Relaxed structures: TiIrO4

Films of TiIrO4 were cut with (010) or (100) faces. Each has the bulk's composition, and bare surfaces. Indices refer to the conventional cell of the ordered crystal (Pmn21). On the tetragonal axes of the simpler crystal in which Ti and Ir aren't told apart, (010) is of the type {100} and (100) is of the type {001}. The in-plane lattice was held at the bulk's, and all atoms relaxed.

The (010) surface of TiIrO4 (Pmn21), 9.1 Å film, relaxed in r2SCAN:
12
Lattice="4.53 0 0 0 3.066 0 0 0 21.5251" pbc="T T F"
O 1.589 0 6.424
Ti 2.099 1.533 7.34
O 3.243 0 8.132
O 0.886 1.533 8.75
Ir 4.472 0 9.634
O 3.566 1.533 10.469
O 1.301 0 11.056
Ir 2.207 1.533 11.891
O 3.151 0 12.775
O 0.978 1.533 13.393
Ti 4.364 0 14.185
O 3.854 1.533 15.101

The (010) surface of TiIrO4 (Pmn21), 9.1 Å film, relaxed in PBEsol:
12
Lattice="4.519 0 0 0 3.0567 0 0 0 21.5251" pbc="T T F"
O 1.593 0 6.431
Ti 2.096 1.528 7.351
O 3.229 0 8.147
O 0.873 1.528 8.752
Ir 4.463 0 9.639
O 3.563 1.528 10.475
O 1.304 0 11.05
Ir 2.203 1.528 11.886
O 3.132 0 12.773
O 0.97 1.528 13.378
Ti 4.355 0 14.174
O 3.853 1.528 15.094

The (100) surface of TiIrO4 (Pmn21), 9.2 Å film, relaxed in r2SCAN:
36
Lattice="9.1244 0 0 0 4.53 0 0 0 20.6419" pbc="T T F"
O 0.139 1.237 6.444
O 4.791 1.384 6.436
O 6.636 3.282 6.406
O 2.068 3.212 6.527
Ir 3.47 0.067 6.579
Ti 7.916 4.478 6.889
Ti 1.071 2.212 7.651
Ir 5.672 2.305 7.898
O 2.543 0.888 8.049
O 4.309 3.66 8.013
O 7.061 0.926 8.137
O 8.828 3.544 8.12
O 0.292 1.285 9.508
O 4.8 1.429 9.516
O 6.534 3.173 9.509
Ir 3.452 0.022 9.595
O 2.06 3.162 9.55
Ti 7.991 4.505 9.83
Ti 1.133 2.24 10.812
Ir 5.672 2.287 11.047
O 2.59 0.908 11.133
O 7.064 0.897 11.092
O 8.833 3.55 11.134
O 4.324 3.694 11.126
O 0.296 1.279 12.522
O 2.064 3.191 12.505
O 4.815 1.395 12.629
O 6.581 3.153 12.593
Ir 3.453 0.04 12.744
Ti 8.054 4.477 12.991
Ti 1.208 2.213 13.753
O 7.057 0.947 14.115
Ir 5.655 2.332 14.063
O 2.488 1.017 14.236
O 8.986 3.502 14.198
O 4.333 3.649 14.205

The (100) surface of TiIrO4 (Pmn21), 9.2 Å film, relaxed in PBEsol:
36
Lattice="9.1026 0 0 0 4.519 0 0 0 20.6419" pbc="T T F"
O 4.752 1.388 6.439
O 6.615 3.262 6.427
O 0.129 1.234 6.456
O 2.054 3.222 6.538
Ir 3.438 0.082 6.589
Ti 7.896 4.464 6.908
Ti 1.066 2.202 7.66
Ir 5.65 2.303 7.902
O 4.289 3.645 8.024
O 2.531 0.89 8.075
O 7.029 0.925 8.139
O 8.804 3.532 8.138
O 0.286 1.28 9.499
O 4.789 1.423 9.516
O 6.516 3.159 9.511
Ir 3.444 0.019 9.597
O 2.059 3.158 9.565
Ti 7.976 4.483 9.834
Ti 1.127 2.223 10.808
Ir 5.659 2.279 11.045
O 2.586 0.9 11.131
O 7.044 0.898 11.077
O 8.817 3.54 11.142
O 4.314 3.682 11.126
O 0.299 1.273 12.504
O 2.074 3.184 12.503
O 4.814 1.386 12.618
O 6.572 3.15 12.567
Ir 3.453 0.043 12.74
Ti 8.037 4.461 12.982
Ti 1.207 2.204 13.734
O 7.048 0.962 14.104
Ir 5.665 2.342 14.053
O 2.488 1.003 14.215
O 8.974 3.494 14.186
O 4.35 3.647 14.203
